Relaxed structures: LiFeAs

One point defect at a time was put into LiFeAs: Fe vacancy; Fe-on-As antisite. The perfect cell has 24 atoms. Its lattice was held, and the atoms relaxed.

LiFeAs (P4/nmm), spin-polarized, relaxed in PBEsol (VASP):
{"group": "P4/nmm", "origin": 2, "cell": {"a": 3.733, "c": 6.06}, "sites": [["As", "2c", 0.25, 0.25, 0.2753], ["Fe", "2b", 0.25, 0.75, 0.5], ["Li", "2c", 0.25, 0.25, 0.8343]]}

A neutral Fe vacancy in LiFeAs (P4/nmm), 24-atom cell, spin-polarized, relaxed in PBEsol (VASP):
{"group": "I-4m2", "cell": {"a": 7.466, "c": 12.121}, "sites": [["As", "8i", 0, 0.2488, 0.3683], ["As", "8i", 0, 0.2526, 0.8516], ["Fe", "2c", 0, 0.5, 0.25], ["Fe", "4e", 0, 0, 0.2529], ["Fe", "8h", 0.2424, 0.2576, 0.25], ["Li", "8i", 0, 0.2434, 0.0789], ["Li", "8i", 0, 0.2596, 0.5893]]}
